Relaxed structures: TaNi

In TaNi, every Ta atom was replaced by Ti, Nb or Mo. Each began in the structure of TaNi, and the atoms and the lattice relaxed within its symmetry.

TaNi (P4/nmm), relaxed in AM05 (VASP):
{"group": "P4/nmm", "origin": 2, "cell": {"a": 3.123, "c": 5.75}, "sites": [["Ni", "2c", 0.25, 0.25, 0.3849], ["Ta", "2c", 0.25, 0.25, 0.8406]]}

TaNi (P4/nmm), relaxed in MS-B86bl (VASP):
{"group": "P4/nmm", "origin": 2, "cell": {"a": 3.134, "c": 5.767}, "sites": [["Ni", "2c", 0.25, 0.25, 0.3857], ["Ta", "2c", 0.25, 0.25, 0.8404]]}

TaNi (P4/nmm), relaxed in HISS (our DFT code):
{"group": "P4/nmm", "origin": 2, "cell": {"a": 3.126, "c": 5.768}, "sites": [["Ni", "2c", 0.25, 0.25, 0.3836], ["Ta", "2c", 0.25, 0.25, 0.8387]]}

TiNi (P4/nmm), relaxed in AM05 (VASP):
{"group": "P4/nmm", "origin": 2, "cell": {"a": 3.055, "c": 5.616}, "sites": [["Ni", "2c", 0.25, 0.25, 0.3748], ["Ti", "2c", 0.25, 0.25, 0.8401]]}

TiNi (P4/nmm), relaxed in MS-B86bl (VASP):
{"group": "P4/nmm", "origin": 2, "cell": {"a": 3.095, "c": 5.632}, "sites": [["Ni", "2c", 0.25, 0.25, 0.3734], ["Ti", "2c", 0.25, 0.25, 0.8359]]}

TiNi (P4/nmm), relaxed in HISS (our DFT code):
{"group": "P4/nmm", "origin": 2, "cell": {"a": 3.075, "c": 5.659}, "sites": [["Ni", "2c", 0.25, 0.25, 0.3697], ["Ti", "2c", 0.25, 0.25, 0.8289]]}

NbNi (P4/nmm), relaxed in AM05 (VASP):
{"group": "P4/nmm", "origin": 2, "cell": {"a": 3.134, "c": 5.725}, "sites": [["Nb", "2c", 0.25, 0.25, 0.8405], ["Ni", "2c", 0.25, 0.25, 0.3845]]}

NbNi (P4/nmm), relaxed in MS-B86bl (VASP):
{"group": "P4/nmm", "origin": 2, "cell": {"a": 3.153, "c": 5.755}, "sites": [["Nb", "2c", 0.25, 0.25, 0.8395], ["Ni", "2c", 0.25, 0.25, 0.3854]]}

NbNi (P4/nmm), relaxed in HISS (our DFT code):
{"group": "P4/nmm", "origin": 2, "cell": {"a": 3.136, "c": 5.757}, "sites": [["Nb", "2c", 0.25, 0.25, 0.838], ["Ni", "2c", 0.25, 0.25, 0.3829]]}

MoNi (P4/nmm), unstable to distortion according to a learned potential, relaxed in r2SCAN (our DFT code):
{"group": "P4/nmm", "origin": 2, "cell": {"a": 3.121, "c": 5.39}, "sites": [["Mo", "2c", 0.25, 0.25, 0.8582], ["Ni", "2c", 0.25, 0.25, 0.3873]]}

MoNi (P4/nmm), unstable to distortion according to a learned potential, relaxed in PBEsol (our DFT code):
{"group": "P4/nmm", "origin": 2, "cell": {"a": 3.106, "c": 5.365}, "sites": [["Mo", "2c", 0.25, 0.25, 0.8587], ["Ni", "2c", 0.25, 0.25, 0.3873]]}

MoNi (P4/nmm), unstable to distortion according to a learned potential, relaxed in AM05 (VASP):
{"group": "P4/nmm", "origin": 2, "cell": {"a": 3.101, "c": 5.364}, "sites": [["Mo", "2c", 0.25, 0.25, 0.859], ["Ni", "2c", 0.25, 0.25, 0.3871]]}

MoNi (P4/nmm), unstable to distortion according to a learned potential, relaxed in MS-B86bl (VASP):
{"group": "P4/nmm", "origin": 2, "cell": {"a": 3.118, "c": 5.389}, "sites": [["Mo", "2c", 0.25, 0.25, 0.858], ["Ni", "2c", 0.25, 0.25, 0.3869]]}

MoNi (P4/nmm), unstable to distortion according to a learned potential, relaxed in r2SCAN+rVV10 (our DFT code):
{"group": "P4/nmm", "origin": 2, "cell": {"a": 3.112, "c": 5.378}, "sites": [["Mo", "2c", 0.25, 0.25, 0.8579], ["Ni", "2c", 0.25, 0.25, 0.3875]]}

MoNi (P4/nmm), unstable to distortion according to a learned potential, relaxed in HSE06 (our DFT code):
{"group": "P4/nmm", "origin": 2, "cell": {"a": 3.115, "c": 5.347}, "sites": [["Mo", "2c", 0.25, 0.25, 0.8565], ["Ni", "2c", 0.25, 0.25, 0.3862]]}

MoNi (P4/nmm), unstable to distortion according to a learned potential, relaxed in HISS (our DFT code):
{"group": "P4/nmm", "origin": 2, "cell": {"a": 3.103, "c": 5.33}, "sites": [["Mo", "2c", 0.25, 0.25, 0.8553], ["Ni", "2c", 0.25, 0.25, 0.3855]]}

MoNi (P4/nmm), held on the lattice of TaNi, relaxed in r2SCAN (our DFT code):
{"group": "P4/nmm", "origin": 2, "cell": {"a": 3.139, "c": 5.786}, "sites": [["Mo", "2c", 0.25, 0.25, 0.8612], ["Ni", "2c", 0.25, 0.25, 0.3851]]}

MoNi (P4/nmm), held on the lattice of TaNi, relaxed in PBEsol (our DFT code):
{"group": "P4/nmm", "origin": 2, "cell": {"a": 3.129, "c": 5.75}, "sites": [["Mo", "2c", 0.25, 0.25, 0.8607], ["Ni", "2c", 0.25, 0.25, 0.3864]]}

MoNi (P4/nmm), held on the lattice of TaNi, relaxed in AM05 (VASP):
{"group": "P4/nmm", "origin": 2, "cell": {"a": 3.124, "c": 5.749}, "sites": [["Mo", "2c", 0.25, 0.25, 0.8617], ["Ni", "2c", 0.25, 0.25, 0.3857]]}

MoNi (P4/nmm), held on the lattice of TaNi, relaxed in MS-B86bl (VASP):
{"group": "P4/nmm", "origin": 2, "cell": {"a": 3.134, "c": 5.767}, "sites": [["Mo", "2c", 0.25, 0.25, 0.86], ["Ni", "2c", 0.25, 0.25, 0.3867]]}

MoNi (P4/nmm), held on the lattice of TaNi, relaxed in r2SCAN+rVV10 (our DFT code):
{"group": "P4/nmm", "origin": 2, "cell": {"a": 3.13, "c": 5.769}, "sites": [["Mo", "2c", 0.25, 0.25, 0.8601], ["Ni", "2c", 0.25, 0.25, 0.386]]}

MoNi (P4/nmm), held on the lattice of TaNi, relaxed in HSE06 (our DFT code):
{"group": "P4/nmm", "origin": 2, "cell": {"a": 3.138, "c": 5.781}, "sites": [["Mo", "2c", 0.25, 0.25, 0.8605], ["Ni", "2c", 0.25, 0.25, 0.3816]]}

MoNi (P4/nmm), held on the lattice of TaNi, relaxed in HISS (our DFT code):
{"group": "P4/nmm", "origin": 2, "cell": {"a": 3.126, "c": 5.769}, "sites": [["Mo", "2c", 0.25, 0.25, 0.8669], ["Ni", "2c", 0.25, 0.25, 0.379]]}
